Crystal record: SrRuGa (P4/nmm)

This crystal was derived from SrRhGa (P4/nmm) by replacing Rh by Ru.

Method
We optimised the atoms and lattice with plane-wave PBEsol in our DFT code, keeping the symmetry. For comparison we relaxed it with the hybrid HSE06 (our DFT code).

Computing times, on virtual CPUs of a shared Intel Xeon server
Method | k-points | One run
PBEsol (our DFT code) | 8×8×5 | 65 s on 1 CPU
r2SCAN (our DFT code) | 8×8×5 | 62 s on 1 CPU
MS-B86bl (VASP) | 8×8×5 | not given
HSE06 (our DFT code) | 7×7×4 | 79 s on 4 CPUs
HISS (our DFT code) | 7×7×4 | 1.9 min on 4 CPUs
PBEsol+DMFT (w2dynamics) | 8×8×6 | not given
One run is the wall time to compute the 6-atom cell from scratch, at fixed geometry with those k-points, plus any analysis of its bands, orbitals and charges, which differs between methods. DMFT's k-points and times are for primitive cells, which can have fewer atoms, and one run covers its bands and all the iterations of its loop.

The plasma energy is the unscreened one, from the bands' slopes on the Fermi surface, which was sampled on a fine grid of its own, and not on the k-mesh. It is not the plasmon's energy, which is shifted by transitions between bands. Among metals that have been measured, Drude fits to optical data mostly come within 10% of such values for simple and noble metals. They are up to about 40% lower for transition metals and their compounds, and lower still for strongly correlated ones. The mean over directions is a root mean square. The resistivity is only the part that phonons cause in a perfect, ordered crystal, by the Boltzmann equation with harmonic phonons and no thermal expansion. In tests, half of 74 compounds measured 1.1 to 2 times r2SCAN's value, or 1.2 to 2.1 times PBEsol's, in part from their defects. A quarter measured more, carbides often several times as much, and a few about a third less than was computed. The mean over directions is the inverse of the mean conductivity, and is near a polycrystal's value. HSE06 tends to make a metal's bands too wide and its moments too large, so a GGA is often nearer to measurement.

Structure
Tetragonal, P4/nmm (No. 129, origin choice 1), with a = 4.544 Å, c = 6.717 Å
Ga 2c (0, 1/2, 0.149)
Sr 2c (1/2, 0, 0.314)
Ru 2a (0, 0, 0)

Properties
Property | PBEsol | HSE06
Formation energy (eV/atom) | −0.251 | −0.360
Volume per atom (Å³) | 23.12 | 24.16
Resistivity from phonons at 300 K (mean over directions), in μΩ cm | 50.5 | n/a
Drude plasma energy (mean over directions), in eV | 3.16 | n/a

It has no band gap in PBEsol. It has none in HSE06 or HISS either. Dynamical mean-field theory (PBEsol+DMFT in w2dynamics; U = 4.7 eV and J = 0.62 eV on Ru d) describes the paramagnet at 600 K. Such results depend on U and J. The paramagnet is a Fermi liquid. It has a mass enhancement of 1.1 and no large unscreened d moment.

Stability
At 0 K, PBEsol finds no imaginary vibration in a supercell of 108 atoms.